Relaxed structures: Mo2IrCo2Pt3

In Mo2IrCo2Pt3, every Co atom was replaced by Cu or Ag. Each began in the structure of Mo2IrCo2Pt3, and the atoms and the lattice relaxed within its symmetry.

Mo2IrCo2Pt3 (Pmm2), spin-polarized, relaxed in PBEsol:
{"group": "Pmm2", "cell": {"a": 2.7, "b": 4.317, "c": 9.514}, "sites": [["Co", "1b", 0, 0.5, 0.0869], ["Co", "1b", 0, 0.5, 0.5761], ["Ir", "1d", 0.5, 0.5, 0.3335], ["Mo", "1a", 0, 0, 0.4211], ["Mo", "1a", 0, 0, 0.9232], ["Pt", "1c", 0.5, 0, 0.1632], ["Pt", "1c", 0.5, 0, 0.6626], ["Pt", "1d", 0.5, 0.5, 0.8334]]}

Mo2IrCo2Pt3 (Pmm2), spin-polarized, relaxed in HSE06:
{"group": "Pmm2", "cell": {"a": 2.699, "b": 4.406, "c": 9.629}, "sites": [["Co", "1b", 0, 0.5, 0.0894], ["Co", "1b", 0, 0.5, 0.5819], ["Ir", "1d", 0.5, 0.5, 0.3343], ["Mo", "1a", 0, 0, 0.4177], ["Mo", "1a", 0, 0, 0.9192], ["Pt", "1c", 0.5, 0, 0.1604], ["Pt", "1c", 0.5, 0, 0.6613], ["Pt", "1d", 0.5, 0.5, 0.8356]]}

Mo2IrCu2Pt3 (Pmm2), relaxed in PBEsol:
{"group": "Pmm2", "cell": {"a": 2.711, "b": 4.374, "c": 9.536}, "sites": [["Cu", "1b", 0, 0.5, 0.0891], ["Cu", "1b", 0, 0.5, 0.5805], ["Ir", "1d", 0.5, 0.5, 0.3357], ["Mo", "1a", 0, 0, 0.4188], ["Mo", "1a", 0, 0, 0.9199], ["Pt", "1c", 0.5, 0, 0.1607], ["Pt", "1c", 0.5, 0, 0.6609], ["Pt", "1d", 0.5, 0.5, 0.8344]]}

Mo2IrCu2Pt3 (Pmm2), relaxed in HSE06:
{"group": "Pmm2", "cell": {"a": 2.709, "b": 4.387, "c": 9.6}, "sites": [["Cu", "1b", 0, 0.5, 0.0892], ["Cu", "1b", 0, 0.5, 0.5813], ["Ir", "1d", 0.5, 0.5, 0.3357], ["Mo", "1a", 0, 0, 0.4189], ["Mo", "1a", 0, 0, 0.9192], ["Pt", "1c", 0.5, 0, 0.1593], ["Pt", "1c", 0.5, 0, 0.6608], ["Pt", "1d", 0.5, 0.5, 0.8357]]}

Mo2IrAg2Pt3 (Pmm2), relaxed in PBEsol:
{"group": "Pmm2", "cell": {"a": 2.744, "b": 4.52, "c": 9.775}, "sites": [["Ag", "1b", 0, 0.5, 0.0847], ["Ag", "1b", 0, 0.5, 0.5807], ["Ir", "1d", 0.5, 0.5, 0.335], ["Mo", "1a", 0, 0, 0.4151], ["Mo", "1a", 0, 0, 0.9158], ["Pt", "1c", 0.5, 0, 0.1666], ["Pt", "1c", 0.5, 0, 0.6676], ["Pt", "1d", 0.5, 0.5, 0.8345]]}

Mo2IrAg2Pt3 (Pmm2), relaxed in HSE06:
{"group": "Pmm2", "cell": {"a": 2.741, "b": 4.54, "c": 9.835}, "sites": [["Ag", "1b", 0, 0.5, 0.0846], ["Ag", "1b", 0, 0.5, 0.5808], ["Ir", "1d", 0.5, 0.5, 0.3351], ["Mo", "1a", 0, 0, 0.4144], ["Mo", "1a", 0, 0, 0.9149], ["Pt", "1c", 0.5, 0, 0.1665], ["Pt", "1c", 0.5, 0, 0.6686], ["Pt", "1d", 0.5, 0.5, 0.835]]}

Mo2IrAg2Pt3 (Pmm2), held on the lattice of Mo2IrCo2Pt3, relaxed in r2SCAN:
{"group": "Pmm2", "cell": {"a": 2.704, "b": 4.377, "c": 9.633}, "sites": [["Ag", "1b", 0, 0.5, 0.0842], ["Ag", "1b", 0, 0.5, 0.5809], ["Ir", "1d", 0.5, 0.5, 0.3346], ["Mo", "1a", 0, 0, 0.416], ["Mo", "1a", 0, 0, 0.9168], ["Pt", "1c", 0.5, 0, 0.1662], ["Pt", "1c", 0.5, 0, 0.6672], ["Pt", "1d", 0.5, 0.5, 0.834]]}

Mo2IrAg2Pt3 (Pmm2), held on the lattice of Mo2IrCo2Pt3, relaxed in PBEsol:
{"group": "Pmm2", "cell": {"a": 2.7, "b": 4.317, "c": 9.514}, "sites": [["Ag", "1b", 0, 0.5, 0.0841], ["Ag", "1b", 0, 0.5, 0.5809], ["Ir", "1d", 0.5, 0.5, 0.3347], ["Mo", "1a", 0, 0, 0.416], ["Mo", "1a", 0, 0, 0.9169], ["Pt", "1c", 0.5, 0, 0.1664], ["Pt", "1c", 0.5, 0, 0.667], ["Pt", "1d", 0.5, 0.5, 0.8338]]}

Mo2IrAg2Pt3 (Pmm2), held on the lattice of Mo2IrCo2Pt3, relaxed in HSE06:
{"group": "Pmm2", "cell": {"a": 2.699, "b": 4.406, "c": 9.631}, "sites": [["Ag", "1b", 0, 0.5, 0.084], ["Ag", "1b", 0, 0.5, 0.5809], ["Ir", "1d", 0.5, 0.5, 0.3345], ["Mo", "1a", 0, 0, 0.4159], ["Mo", "1a", 0, 0, 0.9162], ["Pt", "1c", 0.5, 0, 0.1662], ["Pt", "1c", 0.5, 0, 0.668], ["Pt", "1d", 0.5, 0.5, 0.8343]]}
